Relaxed structures: Al2AsSb

A uniaxial stress strained Al2AsSb along [100]. Positive strain is tensile. Indices refer to the conventional cell of the ordered crystal (P-4m2). On the cubic axes of the simpler crystal in which As and Sb aren't told apart, [100] is of the type <110>. The atoms and the rest of the lattice relaxed, so that the only stress is the imposed one.

Al2AsSb (P-4m2), -1% uniaxial strain along [100], relaxed in PBEsol (GPAW):
{"group": "Pmm2", "cell": {"a": 4.143, "b": 4.187, "c": 5.948}, "sites": [["Al", "1b", 0, 0.5, 0.2693], ["Al", "1c", 0.5, 0, 0.7323], ["As", "1a", 0, 0, 0.4992], ["Sb", "1d", 0.5, 0.5, 0.9992]]}

Al2AsSb (P-4m2), -2% uniaxial strain along [100], relaxed in PBEsol (GPAW):
{"group": "Pmm2", "cell": {"a": 4.101, "b": 4.188, "c": 5.975}, "sites": [["Al", "1b", 0, 0.5, 0.2701], ["Al", "1c", 0.5, 0, 0.7331], ["As", "1a", 0, 0, 0.4985], ["Sb", "1d", 0.5, 0.5, 0.9984]]}

Al2AsSb (P-4m2), -3% uniaxial strain along [100], relaxed in PBEsol (GPAW):
{"group": "Pmm2", "cell": {"a": 4.06, "b": 4.19, "c": 6.003}, "sites": [["Al", "1b", 0, 0.5, 0.2708], ["Al", "1c", 0.5, 0, 0.734], ["As", "1a", 0, 0, 0.4977], ["Sb", "1d", 0.5, 0.5, 0.9975]]}

Al2AsSb (P-4m2), -3% uniaxial strain along [100], other dimensions held, relaxed in PBEsol (GPAW):
{"group": "Pmm2", "cell": {"a": 4.06, "b": 4.185, "c": 5.919}, "sites": [["Al", "1b", 0, 0.5, 0.2712], ["Al", "1c", 0.5, 0, 0.7337], ["As", "1a", 0, 0, 0.4976], ["Sb", "1d", 0.5, 0.5, 0.9975]]}
